SnGe2Si3N8 (R-3m)

The starting structure is that of Ge3N4 (Fd-3m), with 1/2 of the Ge replaced by Si and 1/6 of the Ge replaced by Sn in one ordered arrangement.

Method
The geometry is from r2SCAN (our DFT code, 500 eV cutoff) under symmetry constraints. Single-point runs followed with the hybrid HSE06 (VASP).

Computing times, on virtual CPUs of a shared AMD EPYC server
Method | k-points | One run
r2SCAN (our DFT code) | 5×5×5 | 20 s on 1 CPU
GLLB-SC (GPAW) | 5×5×5 | not given
ωB97X (VASP) | 3×3×3 | not given
HSE06 (VASP) | 3×3×3 | not given
One run is the wall time to compute the 14-atom cell from scratch, at fixed geometry with those k-points, plus any analysis of its bands, orbitals and charges, which differs between methods.

For the thermal conductivity, force constants were fitted to randomly displaced supercells, with k-meshes of their own, for the phonons' Boltzmann equation with three-phonon, four-phonon and isotope scattering. The crystal is perfect, ordered and at its 0 K volume, and conduction and scattering by electrons are left out. With r2SCAN or PBEsol, half of about 90 measured crystals came within a fifth and nine in ten within a factor of 2, not counting the softest and most anharmonic, for which no value is given. A random alloy can conduct several times less than an ordered one, and tens of times less if its masses differ widely. A learned potential lacks long-range dipole forces, and is typically 10 to 25% from DFT.

Structure
data_SnGe2Si3N8
_symmetry_space_group_name_H-M 'R-3m'
_symmetry_Int_Tables_number 166
_cell_length_a 5.706
_cell_length_b 5.706
_cell_length_c 14.287
_cell_angle_alpha 90
_cell_angle_beta 90
_cell_angle_gamma 120
loop_
_atom_site_label
_atom_site_fract_x
_atom_site_fract_y
_atom_site_fract_z
N1 0 0 0.2406
N2 0.158 0.3159 0.0957
Si1 0 0.5 0.5
Ge1 0 0 0.3798
Sn1 0 0 0

Properties
Property | r2SCAN | HSE06
Band gap (eV) | 2.38 | 3.30
Formation energy (eV/atom) | −0.477 | n/a
Volume per atom (Å³) | 9.59 | n/a
Mean lattice thermal conductivity at 300 K (W/(m K)) | 36.6 | n/a

In r2SCAN the gap is indirect; the valence edge is mainly N p; the conduction edge is mainly Ge s and N s. ωB97X typically makes a semiconductor's gap 4.2 eV too wide. The hybrid ωB97X in the program VASP disagrees on the band gap, giving 8.30 eV. Local-orbital LDA in the program CP2K disagrees on the formation energy, giving −0.810 eV/atom.

Stability
At 0 K, r2SCAN finds no imaginary vibration at the zone centre.